Relaxed structures: BaCaAs2

In BaCaAs2, a fraction x of the Ba atoms was replaced by Sr. Every composition used one cell of 12 atoms with 3 of these sites, and the atoms and the lattice relaxed.

BaCaAs2 (P-6m2), relaxed in SCAN (VASP):
{"group": "P-6m2", "cell": {"a": 4.765, "c": 6.39}, "sites": [["As", "2i", "2/3", "1/3", 0.3016], ["Ba", "1a", 0, 0, 0], ["Ca", "1d", "1/3", "2/3", 0.5]]}

BaCaAs2 (P-6m2), relaxed in HISS (our DFT code):
{"group": "P-6m2", "cell": {"a": 4.772, "c": 6.37}, "sites": [["As", "2i", "2/3", "1/3", 0.303], ["Ba", "1a", 0, 0, 0], ["Ca", "1d", "1/3", "2/3", 0.5]]}

BaCaAs2 (P-6m2), relaxed in optB88-vdW (CP2K):
{"group": "P-6m2", "cell": {"a": 4.794, "c": 6.442}, "sites": [["As", "2h", "1/3", "2/3", 0.2993], ["Ba", "1a", 0, 0, 0], ["Ca", "1f", "2/3", "1/3", 0.5]]}

Ba2SrCa3As6 (R32), relaxed in PBEsol (GPAW):
{"group": "R32", "cell": {"a": 8.168, "c": 18.524}, "sites": [["As", "18f", 0.001, 0.672, 0.9019], ["Ba", "6c", 0, 0, 0.3335], ["Ca", "9e", 0, 0.3322, 0.5], ["Sr", "3a", 0, 0, 0]]}

Ba2SrCa3As6 (R32), relaxed in r2SCAN (our DFT code):
{"group": "R32", "cell": {"a": 8.221, "c": 18.859}, "sites": [["As", "18f", 0.0012, 0.6717, 0.9005], ["Ba", "6c", 0, 0, 0.3335], ["Ca", "9e", 0, 0.3322, 0.5], ["Sr", "3a", 0, 0, 0]]}

Ba2SrCa3As6 (R32), relaxed in LDA (our DFT code):
{"group": "R32", "cell": {"a": 8.051, "c": 18.301}, "sites": [["As", "18f", 0.0013, 0.6722, 0.902], ["Ba", "6c", 0, 0, 0.3335], ["Ca", "9e", 0, 0.3319, 0.5], ["Sr", "3a", 0, 0, 0]]}

Ba2SrCa3As6 (R32), relaxed in BEEF-vdW (VASP):
{"group": "R32", "cell": {"a": 8.292, "c": 19.047}, "sites": [["As", "18f", 0.0013, 0.6716, 0.9011], ["Ba", "6c", 0, 0, 0.3335], ["Ca", "9e", 0, 0.3322, 0.5], ["Sr", "3a", 0, 0, 0]]}

Ba2SrCa3As6 (R32), relaxed in SCAN (VASP):
{"group": "R32", "cell": {"a": 8.212, "c": 18.821}, "sites": [["As", "18f", 0.0012, 0.6717, 0.9009], ["Ba", "6c", 0, 0, 0.3337], ["Ca", "9e", 0, 0.3326, 0.5], ["Sr", "3a", 0, 0, 0]]}

Ba2SrCa3As6 (R32), relaxed in HISS (our DFT code):
{"group": "R32", "cell": {"a": 8.221, "c": 18.789}, "sites": [["As", "18f", 0.0011, 0.6715, 0.9003], ["Ba", "6c", 0, 0, 0.3334], ["Ca", "9e", 0, 0.3324, 0.5], ["Sr", "3a", 0, 0, 0]]}

Ba2SrCa3As6 (R32), relaxed in optB88-vdW (CP2K):
{"group": "R32", "cell": {"a": 8.254, "c": 18.977}, "sites": [["As", "18f", 0.0011, 0.6728, 0.9018], ["Ba", "6c", 0, 0, 0.3334], ["Ca", "9e", 0, 0.3319, 0.5], ["Sr", "3a", 0, 0, 0]]}

BaSr2Ca3As6 (R32), relaxed in PBEsol (GPAW):
{"group": "R32", "cell": {"a": 8.115, "c": 18.201}, "sites": [["As", "18f", 0.0011, 0.6618, 0.0965], ["Ba", "3a", 0, 0, 0], ["Ca", "9e", 0, 0.3349, 0.5], ["Sr", "6c", 0, 0, 0.3332]]}

BaSr2Ca3As6 (R32), relaxed in r2SCAN (our DFT code):
{"group": "R32", "cell": {"a": 8.167, "c": 18.533}, "sites": [["As", "18f", 0.0013, 0.6624, 0.098], ["Ba", "3a", 0, 0, 0], ["Ca", "9e", 0, 0.3348, 0.5], ["Sr", "6c", 0, 0, 0.3333]]}

BaSr2Ca3As6 (R32), relaxed in LDA (our DFT code):
{"group": "R32", "cell": {"a": 7.999, "c": 17.97}, "sites": [["As", "18f", 0.0012, 0.6617, 0.0964], ["Ba", "3a", 0, 0, 0], ["Ca", "9e", 0, 0.335, 0.5], ["Sr", "6c", 0, 0, 0.3332]]}

BaSr2Ca3As6 (R32), relaxed in BEEF-vdW (VASP):
{"group": "R32", "cell": {"a": 8.238, "c": 18.742}, "sites": [["As", "18f", 0.0012, 0.6625, 0.0975], ["Ba", "3a", 0, 0, 0], ["Ca", "9e", 0, 0.3345, 0.5], ["Sr", "6c", 0, 0, 0.3333]]}

BaSr2Ca3As6 (R32), relaxed in SCAN (VASP):
{"group": "R32", "cell": {"a": 8.158, "c": 18.492}, "sites": [["As", "18f", 0.0012, 0.6623, 0.0975], ["Ba", "3a", 0, 0, 0], ["Ca", "9e", 0, 0.3349, 0.5], ["Sr", "6c", 0, 0, 0.3333]]}

SrCaAs2 (P-6m2), relaxed in HSE06 (our DFT code):
{"group": "P-6m2", "cell": {"a": 4.685, "c": 6.061}, "sites": [["As", "2i", "2/3", "1/3", 0.2891], ["Ca", "1d", "1/3", "2/3", 0.5], ["Sr", "1a", 0, 0, 0]]}

SrCaAs2 (P-6m2), relaxed in PBEsol (GPAW):
{"group": "P-6m2", "cell": {"a": 4.646, "c": 5.973}, "sites": [["As", "2h", "1/3", "2/3", 0.2848], ["Ca", "1f", "2/3", "1/3", 0.5], ["Sr", "1a", 0, 0, 0]]}

SrCaAs2 (P-6m2), relaxed in r2SCAN (our DFT code):
{"group": "P-6m2", "cell": {"a": 4.677, "c": 6.079}, "sites": [["As", "2h", "1/3", "2/3", 0.2897], ["Ca", "1f", "2/3", "1/3", 0.5], ["Sr", "1a", 0, 0, 0]]}

SrCaAs2 (P-6m2), relaxed in LDA (our DFT code):
{"group": "P-6m2", "cell": {"a": 4.58, "c": 5.897}, "sites": [["As", "2h", "1/3", "2/3", 0.2845], ["Ca", "1f", "2/3", "1/3", 0.5], ["Sr", "1a", 0, 0, 0]]}

SrCaAs2 (P-6m2), relaxed in BEEF-vdW (VASP):
{"group": "P-6m2", "cell": {"a": 4.718, "c": 6.154}, "sites": [["As", "2i", "2/3", "1/3", 0.2881], ["Ca", "1d", "1/3", "2/3", 0.5], ["Sr", "1a", 0, 0, 0]]}

SrCaAs2 (P-6m2), relaxed in SCAN (VASP):
{"group": "P-6m2", "cell": {"a": 4.673, "c": 6.067}, "sites": [["As", "2h", "1/3", "2/3", 0.2879], ["Ca", "1f", "2/3", "1/3", 0.5], ["Sr", "1a", 0, 0, 0]]}

SrCaAs2 (P-6m2), relaxed in HISS (our DFT code):
{"group": "P-6m2", "cell": {"a": 4.677, "c": 6.064}, "sites": [["As", "2i", "2/3", "1/3", 0.2907], ["Ca", "1d", "1/3", "2/3", 0.5], ["Sr", "1a", 0, 0, 0]]}

SrCaAs2 (P-6m2), relaxed in optB88-vdW (CP2K):
{"group": "P-6m2", "cell": {"a": 4.687, "c": 6.118}, "sites": [["As", "2i", "2/3", "1/3", 0.2851], ["Ca", "1d", "1/3", "2/3", 0.5], ["Sr", "1a", 0, 0, 0]]}
